Relaxed structures: V2RhC

In V2RhC, every Rh atom was replaced by Cu, Ir or Au. Each began in the structure of V2RhC, and the atoms and the lattice relaxed within its symmetry.

V2RhC (R3m), relaxed in LDA (GPAW):
{"group": "R3m", "cell": {"a": 2.817, "c": 19.113}, "sites": [["C", "3a", 0, 0, 0.3916], ["Rh", "3a", 0, 0, 0.5593], ["V", "3a", 0, 0, 0.7833], ["V", "3a", 0, 0, 0.9996]]}

V2RhC (R3m), relaxed in r2SCAN+SOC (our DFT code):
{"group": "R3m", "cell": {"a": 2.854, "c": 19.337}, "sites": [["C", "3a", 0, 0, 0.6085], ["Rh", "3a", 0, 0, 0.4404], ["V", "3a", 0, 0, 0.0004], ["V", "3a", 0, 0, 0.2168]]}

V2RhC (R3m), relaxed in HISS (our DFT code):
{"group": "R3m", "cell": {"a": 2.82, "c": 19.137}, "sites": [["C", "3a", 0, 0, 0.6087], ["Rh", "3a", 0, 0, 0.4397], ["V", "3a", 0, 0, 0.0006], ["V", "3a", 0, 0, 0.2172]]}

V2RhC (R3m), relaxed in HSE06 (our DFT code):
{"group": "R3m", "cell": {"a": 2.832, "c": 19.236}, "sites": [["C", "3a", 0, 0, 0.6086], ["Rh", "3a", 0, 0, 0.44], ["V", "3a", 0, 0, 0.0004], ["V", "3a", 0, 0, 0.2172]]}

V2CuC (R3m), relaxed in PBEsol (our DFT code) (doubtful: two programs disagree under PBEsol):
{"group": "R3m", "cell": {"a": 2.84, "c": 19.165}, "sites": [["C", "3a", 0, 0, 0.3915], ["Cu", "3a", 0, 0, 0.5591], ["V", "3a", 0, 0, 0.0006], ["V", "3a", 0, 0, 0.7826]]}

V2CuC (R3m), relaxed in r2SCAN+SOC (our DFT code):
{"group": "R3m", "cell": {"a": 2.854, "c": 19.307}, "sites": [["C", "3a", 0, 0, 0.3915], ["Cu", "3a", 0, 0, 0.5591], ["V", "3a", 0, 0, 0.0006], ["V", "3a", 0, 0, 0.7827]]}

V2CuC (R3m), relaxed in HSE06 (our DFT code):
{"group": "R3m", "cell": {"a": 2.834, "c": 19.562}, "sites": [["C", "3a", 0, 0, 0.3915], ["Cu", "3a", 0, 0, 0.5592], ["V", "3a", 0, 0, 0.0022], ["V", "3a", 0, 0, 0.781]]}

V2IrC (R3m), relaxed in PBEsol (our DFT code):
{"group": "R3m", "cell": {"a": 2.817, "c": 19.554}, "sites": [["C", "3a", 0, 0, 0.3916], ["Ir", "3a", 0, 0, 0.5595], ["V", "3a", 0, 0, 0.0002], ["V", "3a", 0, 0, 0.7827]]}

V2IrC (R3m), relaxed in r2SCAN+SOC (our DFT code):
{"group": "R3m", "cell": {"a": 2.835, "c": 19.624}, "sites": [["C", "3a", 0, 0, 0.3915], ["Ir", "3a", 0, 0, 0.5597], ["V", "3a", 0, 0, 0.0001], ["V", "3a", 0, 0, 0.7827]]}

V2IrC (R3m), relaxed in HSE06 (our DFT code):
{"group": "R3m", "cell": {"a": 2.816, "c": 19.487}, "sites": [["C", "3a", 0, 0, 0.3915], ["Ir", "3a", 0, 0, 0.5601], ["V", "3a", 0, 0, 0], ["V", "3a", 0, 0, 0.7824]]}

V2AuC (R3m), relaxed in PBEsol (our DFT code):
{"group": "R3m", "cell": {"a": 2.903, "c": 19.915}, "sites": [["Au", "3a", 0, 0, 0.5593], ["C", "3a", 0, 0, 0.3915], ["V", "3a", 0, 0, 0.0043], ["V", "3a", 0, 0, 0.7788]]}

V2AuC (R3m), relaxed in LDA (GPAW):
{"group": "R3m", "cell": {"a": 2.889, "c": 19.747}, "sites": [["Au", "3a", 0, 0, 0.5593], ["C", "3a", 0, 0, 0.3915], ["V", "3a", 0, 0, 0.0044], ["V", "3a", 0, 0, 0.7787]]}

V2AuC (R3m), relaxed in r2SCAN+SOC (our DFT code):
{"group": "R3m", "cell": {"a": 2.923, "c": 19.977}, "sites": [["Au", "3a", 0, 0, 0.4406], ["C", "3a", 0, 0, 0.6086], ["V", "3a", 0, 0, 0.2212], ["V", "3a", 0, 0, 0.9957]]}

V2AuC (R3m), relaxed in HISS (our DFT code):
{"group": "R3m", "cell": {"a": 2.931, "c": 19.669}, "sites": [["Au", "3a", 0, 0, 0.5596], ["C", "3a", 0, 0, 0.3913], ["V", "3a", 0, 0, 0.0072], ["V", "3a", 0, 0, 0.7758]]}

V2AuC (R3m), relaxed in HSE06 (our DFT code):
{"group": "R3m", "cell": {"a": 2.914, "c": 19.949}, "sites": [["Au", "3a", 0, 0, 0.4404], ["C", "3a", 0, 0, 0.6086], ["V", "3a", 0, 0, 0.2227], ["V", "3a", 0, 0, 0.9943]]}

V2CuC (R3m), held on the lattice of V2RhC, relaxed in r2SCAN (our DFT code):
{"group": "R3m", "cell": {"a": 2.855, "c": 19.33}, "sites": [["C", "3a", 0, 0, 0.6085], ["Cu", "3a", 0, 0, 0.4409], ["V", "3a", 0, 0, 0.2174], ["V", "3a", 0, 0, 0.9993]]}

V2CuC (R3m), held on the lattice of V2RhC, relaxed in PBEsol (our DFT code):
{"group": "R3m", "cell": {"a": 2.834, "c": 19.263}, "sites": [["C", "3a", 0, 0, 0.6085], ["Cu", "3a", 0, 0, 0.4409], ["V", "3a", 0, 0, 0.2174], ["V", "3a", 0, 0, 0.9993]]}

V2CuC (R3m), held on the lattice of V2RhC, relaxed in r2SCAN+SOC (our DFT code):
{"group": "R3m", "cell": {"a": 2.854, "c": 19.337}, "sites": [["C", "3a", 0, 0, 0.6085], ["Cu", "3a", 0, 0, 0.4409], ["V", "3a", 0, 0, 0.2174], ["V", "3a", 0, 0, 0.9993]]}

V2CuC (R3m), held on the lattice of V2RhC, relaxed in HSE06 (our DFT code):
{"group": "R3m", "cell": {"a": 2.832, "c": 19.236}, "sites": [["C", "3a", 0, 0, 0.6085], ["Cu", "3a", 0, 0, 0.4409], ["V", "3a", 0, 0, 0.2184], ["V", "3a", 0, 0, 0.9984]]}
